Relaxed structures: BaMg2P2

The amount of Rb in BaMg2P2 was varied, by putting it in place of one Ba atom in cells of 45 and 20 atoms. In each cell the atoms and the lattice relaxed.

Rb substituting for Ba in BaMg2P2 (P-3m1), 11.1% Rb, relaxed in r2SCAN (VASP):
{"group": "R-3m", "cell": {"a": 13.061, "c": 22.958}, "sites": [["Ba", "6c", 0, 0, 0.3336], ["Ba", "18f", 0, 0.3302, 0], ["Mg", "18h", 0.11, 0.22, 0.126], ["Mg", "18h", 0.1103, 0.5552, 0.1258], ["Mg", "18h", 0.1107, 0.5554, 0.4593], ["P", "18h", 0.1091, 0.5546, 0.5722], ["P", "18h", 0.1105, 0.5552, 0.2402], ["P", "18h", 0.111, 0.5555, 0.908], ["Rb", "3a", 0, 0, 0]]}

Rb substituting for Ba in BaMg2P2 (P-3m1), 11.1% Rb, relaxed in PBEsol (VASP):
{"group": "R-3m", "cell": {"a": 13.004, "c": 22.659}, "sites": [["Ba", "6c", 0, 0, 0.3337], ["Ba", "18f", 0, 0.3304, 0], ["Mg", "18h", 0.11, 0.22, 0.1256], ["Mg", "18h", 0.1103, 0.5551, 0.1253], ["Mg", "18h", 0.1108, 0.5554, 0.4587], ["P", "18h", 0.109, 0.5545, 0.5736], ["P", "18h", 0.1104, 0.5552, 0.2416], ["P", "18h", 0.1111, 0.5555, 0.9094], ["Rb", "3a", 0, 0, 0]]}

Rb substituting for Ba in BaMg2P2 (P-3m1), 25% Rb, relaxed in r2SCAN (VASP):
{"group": "C2/m", "cell": {"a": 15.069, "b": 8.66, "c": 10.791, "beta": 134.2}, "sites": [["Ba", "2b", 0, 0.5, 0], ["Ba", "4e", 0.25, 0.25, 0], ["Mg", "4i", 0.1409, 0, 0.6167], ["Mg", "4i", 0.1449, 0.5, 0.6206], ["Mg", "8j", 0.1061, 0.247, 0.3769], ["P", "4i", 0.0276, 0.5, 0.7215], ["P", "4i", 0.0294, 0, 0.7204], ["P", "8j", 0.2272, 0.2534, 0.2852], ["Rb", "2a", 0, 0, 0]]}

Rb substituting for Ba in BaMg2P2 (P-3m1), 25% Rb, relaxed in PBEsol (VASP):
{"group": "C2/m", "cell": {"a": 14.995, "b": 8.632, "c": 10.688, "beta": 134.45}, "sites": [["Ba", "2b", 0, 0.5, 0], ["Ba", "4e", 0.25, 0.25, 0], ["Mg", "4i", 0.142, 0, 0.6184], ["Mg", "4i", 0.1458, 0.5, 0.6221], ["Mg", "8j", 0.1051, 0.247, 0.3754], ["P", "4i", 0.0297, 0.5, 0.7257], ["P", "4i", 0.0317, 0, 0.7248], ["P", "8j", 0.225, 0.2535, 0.2808], ["Rb", "2a", 0, 0, 0]]}
